Relaxed structures: Cu2SnS3

In Cu2SnS3, one S atom in 18 (site 3 of 3) was replaced by I or Bi. All runs used one cell of 36 atoms, in which the atoms and the lattice relaxed.

Cu2SnS3 (Cc), relaxed in r2SCAN:
{"group": "Cc", "cell": {"a": 6.642, "b": 11.505, "c": 6.665, "beta": 109.63}, "sites": [["Cu", "4a", 0.0038, 0.2481, 0.4892], ["Cu", "4a", 0.4942, 0.4186, 0.4895], ["S", "4a", 0.3648, 0.0904, 0.1062], ["S", "4a", 0.3698, 0.261, 0.6249], ["S", "4a", 0.4, 0.4152, 0.1247], ["Sn", "4a", 0.0147, 0.407, 0.0062]]}

Cu2SnS3 (Cc), relaxed in r2SCAN+D3(BJ)-ATM:
{"group": "Cc", "cell": {"a": 6.615, "b": 11.457, "c": 6.635, "beta": 109.64}, "sites": [["Cu", "4a", 0.0057, 0.0814, 0.0103], ["Cu", "4a", 0.4965, 0.2518, 0.0109], ["S", "4a", 0.0994, 0.0848, 0.3751], ["S", "4a", 0.1307, 0.2387, 0.8752], ["S", "4a", 0.1354, 0.4096, 0.3941], ["Sn", "4a", 0.4851, 0.0931, 0.4937]]}

Cu2SnS3 (Cc), relaxed in PBE0:
{"group": "Cc", "cell": {"a": 6.674, "b": 11.576, "c": 6.686, "beta": 109.47}, "sites": [["Cu", "4a", 0.0033, 0.2486, 0.4875], ["Cu", "4a", 0.4913, 0.4171, 0.488], ["S", "4a", 0.3701, 0.0861, 0.1143], ["S", "4a", 0.3715, 0.2563, 0.6217], ["S", "4a", 0.394, 0.4152, 0.1211], ["Sn", "4a", 0.017, 0.408, 0.0081]]}

Cu2SnS3 (Cc), relaxed in HSE06:
{"group": "Cc", "cell": {"a": 6.679, "b": 11.585, "c": 6.692, "beta": 109.47}, "sites": [["Cu", "4a", 0.0033, 0.2485, 0.4876], ["Cu", "4a", 0.4915, 0.4171, 0.4881], ["S", "4a", 0.37, 0.0862, 0.114], ["S", "4a", 0.3715, 0.2563, 0.6218], ["S", "4a", 0.3941, 0.4153, 0.1212], ["Sn", "4a", 0.0169, 0.4081, 0.008]]}

I substituting for S (site 3 of 3) in Cu2SnS3 (Cc), 1 in 18, spin-polarized, relaxed in r2SCAN:
36
Lattice="1.0641 -5.8312 6.387 1.0596 5.7845 6.345 -8.937 -0.0195 6.436" pbc="T T T"
S -0.215 0.934 2.311
Cu -1.153 -0.958 3.262
S -1.087 2.591 5.402
S -1.308 -0.989 5.588
S -4.491 1.027 5.76
Cu -2.335 -2.861 6.425
Sn -5.722 -1.074 6.37
Sn 0.97 -1.1 6.35
Cu -2.253 0.933 6.423
Cu 0.978 2.892 6.359
S -2.27 -2.879 8.724
S -2.471 1.006 8.718
S 1.055 3.029 8.671
S -5.63 -1.084 8.889
S 1.034 -1.07 8.86
S -5.662 2.965 8.874
S -2.382 4.689 9.184
Cu -3.372 -0.989 9.29
Cu -0.123 -2.983 9.543
Sn -0.161 1.091 9.459
Sn -3.512 -4.783 9.608
Sn -6.88 1.006 9.583
Cu -6.826 -2.929 9.697
Cu -3.539 2.78 9.725
S -0.02 1.197 11.899
S -6.725 -3.027 11.991
I -3.354 -1.022 12.047
S -3.437 2.754 12.023
S -6.957 4.789 11.968
S -6.744 0.98 12.104
Cu -7.863 -4.867 12.822
Cu -4.716 -3.148 13.021
Sn -0.493 -1.137 13.021
Cu -4.668 1.138 13.017
S -4.781 0.934 15.258
Cu -5.708 -1.007 16.056

I substituting for S (site 3 of 3) in Cu2SnS3 (Cc), 1 in 18, spin-polarized, relaxed in PBEsol:
36
Lattice="1.0542 -5.7892 6.3283 1.044 5.7343 6.2798 -8.8703 -0.0187 6.3802" pbc="T T T"
S -0.258 0.93 2.269
Cu -1.16 -0.959 3.2
S -1.076 2.531 5.346
S -1.335 -0.972 5.502
S -4.453 1.051 5.717
Cu 1.042 -4.823 6.315
Sn -5.678 -1.066 6.31
Sn 0.95 -1.1 6.284
Cu 0.982 2.833 6.279
Cu -2.344 -2.805 6.371
Cu -2.258 0.918 6.357
S -2.251 -2.821 8.637
S -2.499 0.985 8.621
S 1.056 3.021 8.567
S -5.578 -1.101 8.834
S 1.021 -1.092 8.797
S -5.626 2.968 8.775
S -2.39 4.615 9.108
Cu -3.359 -0.981 9.284
Sn -0.18 1.08 9.365
Sn -3.494 -4.748 9.507
Cu -0.139 -2.953 9.457
Sn -6.843 0.995 9.491
Cu -6.779 -2.895 9.614
Cu -3.545 2.734 9.63
S -0.044 1.244 11.797
S -6.944 4.742 11.842
S -6.669 -3.038 11.878
S -3.419 2.692 11.897
I -3.284 -1.025 11.952
S -6.67 0.977 12.012
Cu -4.668 -3.084 12.88
Cu -4.598 1.061 12.882
Sn -0.322 -1.121 12.957
S -4.792 0.923 15.104
Cu -5.681 -1.001 15.902

I substituting for S (site 3 of 3) in Cu2SnS3 (Cc), 1 in 18, spin-polarized, relaxed in r2SCAN+D3(BJ)-ATM:
36
Lattice="1.0595 -5.8076 6.3588 1.054 5.7576 6.3138 -8.8994 -0.0203 6.4068" pbc="T T T"
S -0.222 0.931 2.297
Cu -1.154 -0.955 3.243
S -1.086 2.575 5.374
S -1.308 -0.985 5.558
S -4.471 1.023 5.731
Sn -5.698 -1.071 6.34
Sn 0.963 -1.098 6.318
Cu 0.977 2.869 6.324
Cu -2.327 -2.849 6.398
Cu -2.248 0.927 6.394
S 1.05 3.016 8.627
S -2.262 -2.864 8.685
S -2.468 0.998 8.676
S 1.028 -1.067 8.82
S -5.641 2.955 8.832
S -5.607 -1.08 8.853
S -2.381 4.662 9.137
Cu -3.362 -0.987 9.269
Sn -0.165 1.084 9.412
Cu -0.123 -2.965 9.496
Sn -6.855 1.001 9.537
Sn -3.501 -4.763 9.561
Cu -6.8 -2.912 9.652
Cu -3.531 2.76 9.682
S -0.024 1.193 11.844
S -6.692 -3.017 11.935
S -6.933 4.765 11.912
I -3.322 -1.022 11.998
S -6.712 0.97 12.048
S -3.423 2.734 11.967
Cu -7.829 -4.845 12.763
Cu -4.688 -3.128 12.958
Sn -0.459 -1.133 12.973
Cu -4.641 1.114 12.953
S -4.769 0.928 15.187
Cu -5.688 -1.005 15.983

Bi substituting for S (site 3 of 3) in Cu2SnS3 (Cc), 1 in 18, relaxed in r2SCAN:
36
Lattice="1.1115 -5.7925 6.3647 1.0973 5.7511 6.3292 -8.9682 -0.0087 6.3623" pbc="T T T"
S -0.137 0.96 2.396
Cu -1.084 -0.941 3.271
S -1.317 -0.993 5.567
S -1.02 2.765 5.553
S -4.449 1.111 5.662
Sn -5.648 -1.085 6.222
Cu -2.289 -2.921 6.361
Sn 0.963 -1.096 6.374
Cu -2.22 0.972 6.352
Cu 1.061 2.955 6.483
S -2.358 1.009 8.649
S -2.147 -2.829 8.659
S -5.579 -1.066 8.751
S -5.576 2.952 8.764
S 1.149 2.99 8.759
S 1.136 -1.081 8.877
S -2.183 4.708 8.88
Cu -3.285 -0.962 9.237
Sn -3.411 -4.726 9.493
Sn -6.811 1.014 9.55
Sn -0.078 1.043 9.525
Cu -0.045 -2.954 9.626
Cu -6.77 -2.885 9.614
Cu -3.402 2.84 9.58
Bi -3.837 -0.982 11.79
S -6.793 -3.045 11.92
S -3.348 2.634 11.882
S -6.89 4.752 11.888
S 0.083 0.993 12.024
S -6.825 1.034 12.105
Sn -1.196 -1.12 12.667
Cu -7.783 -4.909 12.842
Cu -4.748 -3.142 12.917
Cu -4.69 1.192 12.971
S -4.676 0.941 15.201
Cu -5.612 -1.021 15.959

Bi substituting for S (site 3 of 3) in Cu2SnS3 (Cc), 1 in 18, relaxed in PBEsol:
36
Lattice="1.1003 -5.7309 6.314 1.0771 5.6997 6.2892 -8.9109 0.0043 6.3292" pbc="T T T"
S -0.162 0.959 2.376
Cu -1.082 -0.923 3.251
S -1.357 -0.975 5.515
S -1.01 2.722 5.511
S -4.411 1.186 5.641
Sn -5.57 -1.081 6.148
Cu -2.276 -2.903 6.305
Sn 0.934 -1.072 6.331
Cu -2.226 0.971 6.31
Cu 1.036 2.942 6.449
S -2.113 -2.773 8.576
S -2.377 1.011 8.579
S -5.526 -1.067 8.697
S -5.534 2.973 8.712
S 1.14 3.001 8.698
S 1.134 -1.087 8.837
S -2.177 4.647 8.844
Cu -3.274 -0.95 9.143
Sn -3.397 -4.659 9.427
Cu -6.728 -2.825 9.548
Sn -6.764 1.01 9.491
Sn -0.088 1.04 9.464
Cu -3.395 2.823 9.525
Cu -0.054 -2.908 9.559
Bi -3.844 -0.966 11.689
S -6.753 -3.008 11.824
S -3.315 2.525 11.789
S -6.867 4.725 11.822
S 0.095 1.007 11.967
S -6.789 1.074 12.051
Sn -1.197 -1.096 12.583
Cu -7.716 -4.842 12.77
Cu -4.768 -3.108 12.855
Cu -4.696 1.179 12.905
S -4.696 0.951 15.109
Cu -5.595 -0.993 15.873

Bi substituting for S (site 3 of 3) in Cu2SnS3 (Cc), 1 in 18, relaxed in r2SCAN+D3(BJ)-ATM:
36
Lattice="1.1071 -5.7667 6.3379 1.0924 5.7242 6.3015 -8.9301 -0.0088 6.335" pbc="T T T"
S -0.137 0.958 2.386
Cu -1.078 -0.935 3.258
S -1.317 -0.99 5.542
S -1.014 2.75 5.529
S -4.429 1.106 5.638
Sn -5.621 -1.083 6.188
Cu -2.278 -2.914 6.333
Sn 0.955 -1.094 6.347
Cu -2.213 0.967 6.322
Cu 1.056 2.939 6.458
S -2.133 -2.813 8.62
S -2.348 1.007 8.61
S -5.551 -1.061 8.708
S -5.549 2.942 8.728
S 1.148 2.98 8.723
S 1.133 -1.077 8.841
S -2.172 4.686 8.842
Cu -3.271 -0.956 9.196
Sn -3.395 -4.703 9.451
Sn -6.78 1.008 9.508
Sn -0.077 1.039 9.485
Cu -3.385 2.832 9.539
Cu -6.737 -2.864 9.573
Cu -0.044 -2.937 9.586
Bi -3.829 -0.979 11.738
S -3.331 2.613 11.83
S -6.862 4.727 11.836
S -6.766 -3.035 11.866
S 0.086 0.984 11.975
S -6.799 1.028 12.053
Sn -1.197 -1.117 12.612
Cu -7.748 -4.89 12.789
Cu -4.732 -3.133 12.865
Cu -4.677 1.186 12.92
S -4.659 0.936 15.14
Cu -5.591 -1.019 15.891

Bi substituting for S (site 3 of 3) in Cu2SnS3 (Cc), 1 in 18, relaxed in HSE06:
36
Lattice="1.1207 -5.8208 6.4122 1.115 5.7679 6.3647 -9.0023 -0.0219 6.3908" pbc="T T T"
S -0.1 0.955 2.415
Cu -1.081 -0.964 3.29
S -1.281 -1.007 5.615
S -4.475 1.05 5.647
S -1.021 2.827 5.593
Sn -5.697 -1.065 6.272
Cu -2.301 -2.945 6.401
Sn 0.961 -1.093 6.401
Cu -2.168 0.99 6.408
Cu 1.084 2.947 6.509
S -2.171 -2.908 8.722
S -2.298 0.991 8.736
S -5.594 -1.027 8.763
S 1.161 2.945 8.811
S 1.137 -1.041 8.87
S -5.607 2.879 8.851
S -2.196 4.764 8.874
Cu -3.238 -0.994 9.409
Sn -3.408 -4.771 9.546
Sn -6.848 0.979 9.572
Sn -0.058 1.038 9.566
Cu -3.388 2.842 9.633
Cu -0.052 -2.992 9.704
Cu -6.789 -2.894 9.667
Bi -3.891 -1.011 11.917
S -6.83 -3.012 11.994
S 0.079 0.947 12.031
S -3.388 2.712 11.975
S -6.868 4.756 11.957
S -6.842 0.949 12.085
Sn -1.231 -1.125 12.699
Cu -7.812 -4.923 12.899
Cu -4.794 -3.227 13.034
Cu -4.683 1.228 13.093
S -4.622 0.936 15.339
Cu -5.597 -1.06 16.045
